Relaxed structures: Cu2HfP2

Biaxial strain was applied to Cu2HfP2 in the (0001) plane. Positive strain is tensile. Indices refer to the conventional cell of the ordered crystal (P-3m1). The atoms and the rest of the lattice relaxed, so that the only stress is the imposed one.

Cu2HfP2 (P-3m1), relaxed in optB88-vdW (VASP):
{"group": "P-3m1", "cell": {"a": 3.812, "c": 6.172}, "sites": [["Cu", "2d", "1/3", "2/3", 0.6362], ["Hf", "1a", 0, 0, 0], ["P", "2d", "1/3", "2/3", 0.2445]]}

Cu2HfP2 (P-3m1), relaxed in TM (VASP):
{"group": "P-3m1", "cell": {"a": 3.754, "c": 6.062}, "sites": [["Cu", "2d", "1/3", "2/3", 0.6357], ["Hf", "1a", 0, 0, 0], ["P", "2d", "1/3", "2/3", 0.247]]}

Cu2HfP2 (P-3m1), relaxed in HSE06 (our DFT code):
{"group": "P-3m1", "cell": {"a": 3.8, "c": 6.169}, "sites": [["Cu", "2d", "1/3", "2/3", 0.6336], ["Hf", "1a", 0, 0, 0], ["P", "2d", "1/3", "2/3", 0.2433]]}

Cu2HfP2 (P-3m1), -0.5% biaxial strain in the (0001) plane, relaxed in r2SCAN (our DFT code):
{"group": "P-3m1", "cell": {"a": 3.763, "c": 6.156}, "sites": [["Cu", "2d", "1/3", "2/3", 0.6342], ["Hf", "1a", 0, 0, 0], ["P", "2d", "1/3", "2/3", 0.2472]]}

Cu2HfP2 (P-3m1), -0.5% biaxial strain in the (0001) plane, relaxed in PBEsol (our DFT code):
{"group": "P-3m1", "cell": {"a": 3.739, "c": 6.091}, "sites": [["Cu", "2d", "1/3", "2/3", 0.6372], ["Hf", "1a", 0, 0, 0], ["P", "2d", "1/3", "2/3", 0.2486]]}

Cu2HfP2 (P-3m1), -0.5% biaxial strain in the (0001) plane, relaxed in optB88-vdW (VASP):
{"group": "P-3m1", "cell": {"a": 3.793, "c": 6.196}, "sites": [["Cu", "2d", "1/3", "2/3", 0.6348], ["Hf", "1a", 0, 0, 0], ["P", "2d", "1/3", "2/3", 0.2444]]}

Cu2HfP2 (P-3m1), -0.5% biaxial strain in the (0001) plane, relaxed in TM (VASP):
{"group": "P-3m1", "cell": {"a": 3.735, "c": 6.092}, "sites": [["Cu", "2d", "1/3", "2/3", 0.634], ["Hf", "1a", 0, 0, 0], ["P", "2d", "1/3", "2/3", 0.2469]]}

Cu2HfP2 (P-3m1), -1% biaxial strain in the (0001) plane, relaxed in r2SCAN (our DFT code):
{"group": "P-3m1", "cell": {"a": 3.744, "c": 6.178}, "sites": [["Cu", "2d", "1/3", "2/3", 0.633], ["Hf", "1a", 0, 0, 0], ["P", "2d", "1/3", "2/3", 0.2471]]}

Cu2HfP2 (P-3m1), -1% biaxial strain in the (0001) plane, relaxed in PBEsol (our DFT code):
{"group": "P-3m1", "cell": {"a": 3.721, "c": 6.115}, "sites": [["Cu", "2d", "1/3", "2/3", 0.6357], ["Hf", "1a", 0, 0, 0], ["P", "2d", "1/3", "2/3", 0.2484]]}

Cu2HfP2 (P-3m1), -1% biaxial strain in the (0001) plane, relaxed in optB88-vdW (VASP):
{"group": "P-3m1", "cell": {"a": 3.774, "c": 6.221}, "sites": [["Cu", "2d", "1/3", "2/3", 0.6335], ["Hf", "1a", 0, 0, 0], ["P", "2d", "1/3", "2/3", 0.2443]]}

Cu2HfP2 (P-3m1), -1% biaxial strain in the (0001) plane, relaxed in TM (VASP):
{"group": "P-3m1", "cell": {"a": 3.716, "c": 6.119}, "sites": [["Cu", "2d", "1/3", "2/3", 0.6323], ["Hf", "1a", 0, 0, 0], ["P", "2d", "1/3", "2/3", 0.2468]]}

Cu2HfP2 (P-3m1), -1.5% biaxial strain in the (0001) plane, relaxed in r2SCAN (our DFT code):
{"group": "P-3m1", "cell": {"a": 3.725, "c": 6.201}, "sites": [["Cu", "2d", "1/3", "2/3", 0.6317], ["Hf", "1a", 0, 0, 0], ["P", "2d", "1/3", "2/3", 0.2471]]}

Cu2HfP2 (P-3m1), -1.5% biaxial strain in the (0001) plane, relaxed in PBEsol (our DFT code):
{"group": "P-3m1", "cell": {"a": 3.702, "c": 6.141}, "sites": [["Cu", "2d", "1/3", "2/3", 0.6342], ["Hf", "1a", 0, 0, 0], ["P", "2d", "1/3", "2/3", 0.2483]]}

Cu2HfP2 (P-3m1), -1.5% biaxial strain in the (0001) plane, relaxed in optB88-vdW (VASP):
{"group": "P-3m1", "cell": {"a": 3.755, "c": 6.246}, "sites": [["Cu", "2d", "1/3", "2/3", 0.6322], ["Hf", "1a", 0, 0, 0], ["P", "2d", "1/3", "2/3", 0.2442]]}

Cu2HfP2 (P-3m1), -1.5% biaxial strain in the (0001) plane, relaxed in TM (VASP):
{"group": "P-3m1", "cell": {"a": 3.698, "c": 6.146}, "sites": [["Cu", "2d", "1/3", "2/3", 0.6309], ["Hf", "1a", 0, 0, 0], ["P", "2d", "1/3", "2/3", 0.2467]]}

Cu2HfP2 (P-3m1), -1.5% biaxial strain in the (0001) plane, relaxed in HSE06 (our DFT code):
{"group": "P-3m1", "cell": {"a": 3.743, "c": 6.231}, "sites": [["Cu", "2d", "1/3", "2/3", 0.6305], ["Hf", "1a", 0, 0, 0], ["P", "2d", "1/3", "2/3", 0.2434]]}

Cu2HfP2 (P-3m1), -1.5% biaxial strain in the (0001) plane, other dimensions held, relaxed in r2SCAN (our DFT code):
{"group": "P-3m1", "cell": {"a": 3.725, "c": 6.134}, "sites": [["Cu", "2d", "1/3", "2/3", 0.6332], ["Hf", "1a", 0, 0, 0], ["P", "2d", "1/3", "2/3", 0.2475]]}

Cu2HfP2 (P-3m1), -1.5% biaxial strain in the (0001) plane, other dimensions held, relaxed in PBEsol (our DFT code):
{"group": "P-3m1", "cell": {"a": 3.702, "c": 6.067}, "sites": [["Cu", "2d", "1/3", "2/3", 0.6359], ["Hf", "1a", 0, 0, 0], ["P", "2d", "1/3", "2/3", 0.2486]]}

Cu2HfP2 (P-3m1), -1.5% biaxial strain in the (0001) plane, other dimensions held, relaxed in optB88-vdW (VASP):
{"group": "P-3m1", "cell": {"a": 3.755, "c": 6.173}, "sites": [["Cu", "2d", "1/3", "2/3", 0.6338], ["Hf", "1a", 0, 0, 0], ["P", "2d", "1/3", "2/3", 0.2447]]}

Cu2HfP2 (P-3m1), -1.5% biaxial strain in the (0001) plane, other dimensions held, relaxed in TM (VASP):
{"group": "P-3m1", "cell": {"a": 3.698, "c": 6.066}, "sites": [["Cu", "2d", "1/3", "2/3", 0.6332], ["Hf", "1a", 0, 0, 0], ["P", "2d", "1/3", "2/3", 0.2473]]}
